Relaxed structures: LaRhBN

Superlattices of LaRhBN and LaRhBC were built with (100) interfaces. Each has n planes of N and then n of C, and n was varied. Indices refer to the conventional cell of the ordered crystal (P4/nmm). Each stands free: its atoms and lattice relaxed, so the two kinds of layer share one in-plane lattice. The two pure crystals are given unstrained, in the same structure.

LaRhBN (P4/nmm), relaxed in PBEsol (GPAW):
{"group": "P4/nmm", "origin": 2, "cell": {"a": 3.839, "c": 7.478}, "sites": [["B", "2c", 0.25, 0.25, 0.1457], ["La", "2c", 0.25, 0.25, 0.6723], ["N", "2c", 0.25, 0.25, 0.3418], ["Rh", "2a", 0.25, 0.75, 0]]}

LaRhBN (P4/nmm), relaxed in rev-vdW-DF2 (VASP):
{"group": "P4/nmm", "origin": 2, "cell": {"a": 3.863, "c": 7.494}, "sites": [["B", "2c", 0.25, 0.25, 0.1456], ["La", "2c", 0.25, 0.25, 0.6731], ["N", "2c", 0.25, 0.25, 0.3413], ["Rh", "2a", 0.25, 0.75, 0]]}

LaRhBN (P4/nmm), relaxed in TM (VASP):
{"group": "P4/nmm", "origin": 2, "cell": {"a": 3.856, "c": 7.483}, "sites": [["B", "2c", 0.25, 0.25, 0.1456], ["La", "2c", 0.25, 0.25, 0.6748], ["N", "2c", 0.25, 0.25, 0.3413], ["Rh", "2a", 0.25, 0.75, 0]]}

LaRhBN (P4/nmm), relaxed in vdW-DF-cx (SIESTA):
{"group": "P4/nmm", "origin": 2, "cell": {"a": 3.854, "c": 7.493}, "sites": [["B", "2c", 0.25, 0.25, 0.1445], ["La", "2c", 0.25, 0.25, 0.6739], ["N", "2c", 0.25, 0.25, 0.3428], ["Rh", "2a", 0.25, 0.75, 0]]}

La2Rh2B2CN (P4mm), 1 + 1 superlattice, relaxed in PBEsol (GPAW):
{"group": "P4mm", "cell": {"a": 3.833, "c": 7.68}, "sites": [["B", "1a", 0, 0, 0.8551], ["B", "1b", 0.5, 0.5, 0.1517], ["C", "1a", 0, 0, 0.6569], ["La", "1a", 0, 0, 0.3247], ["La", "1b", 0.5, 0.5, 0.6684], ["N", "1b", 0.5, 0.5, 0.3401], ["Rh", "2c", 0, 0.5, 0.0015]]}

La2Rh2B2CN (P4mm), 1 + 1 superlattice, relaxed in rev-vdW-DF2 (VASP):
{"group": "P4mm", "cell": {"a": 3.857, "c": 7.701}, "sites": [["B", "1a", 0, 0, 0.8544], ["B", "1b", 0.5, 0.5, 0.1517], ["C", "1a", 0, 0, 0.6573], ["La", "1a", 0, 0, 0.3243], ["La", "1b", 0.5, 0.5, 0.6693], ["N", "1b", 0.5, 0.5, 0.3395], ["Rh", "2c", 0, 0.5, 0.0017]]}

La2Rh2B2CN (P4mm), 1 + 1 superlattice, relaxed in vdW-DF-cx (SIESTA):
{"group": "P4mm", "cell": {"a": 3.848, "c": 7.694}, "sites": [["B", "1a", 0, 0, 0.8559], ["B", "1b", 0.5, 0.5, 0.1507], ["C", "1a", 0, 0, 0.6549], ["La", "1a", 0, 0, 0.3238], ["La", "1b", 0.5, 0.5, 0.6701], ["N", "1b", 0.5, 0.5, 0.3413], ["Rh", "2c", 0, 0.5, 0.0017]]}

LaRhBC (P4/nmm), relaxed in PBEsol (GPAW):
{"group": "P4/nmm", "origin": 2, "cell": {"a": 3.833, "c": 7.863}, "sites": [["B", "2c", 0.25, 0.25, 0.1485], ["C", "2c", 0.25, 0.25, 0.3406], ["La", "2c", 0.25, 0.25, 0.6734], ["Rh", "2a", 0.25, 0.75, 0]]}

LaRhBC (P4/nmm), relaxed in rev-vdW-DF2 (VASP):
{"group": "P4/nmm", "origin": 2, "cell": {"a": 3.857, "c": 7.886}, "sites": [["B", "2c", 0.25, 0.25, 0.1491], ["C", "2c", 0.25, 0.25, 0.3401], ["La", "2c", 0.25, 0.25, 0.6738], ["Rh", "2a", 0.25, 0.75, 0]]}

LaRhBC (P4/nmm), relaxed in TM (VASP):
{"group": "P4/nmm", "origin": 2, "cell": {"a": 3.85, "c": 7.862}, "sites": [["B", "2c", 0.25, 0.25, 0.1486], ["C", "2c", 0.25, 0.25, 0.3401], ["La", "2c", 0.25, 0.25, 0.6756], ["Rh", "2a", 0.25, 0.75, 0]]}

LaRhBC (P4/nmm), relaxed in vdW-DF-cx (SIESTA):
{"group": "P4/nmm", "origin": 2, "cell": {"a": 3.848, "c": 7.866}, "sites": [["B", "2c", 0.25, 0.25, 0.1477], ["C", "2c", 0.25, 0.25, 0.343], ["La", "2c", 0.25, 0.25, 0.6748], ["Rh", "2a", 0.25, 0.75, 0]]}
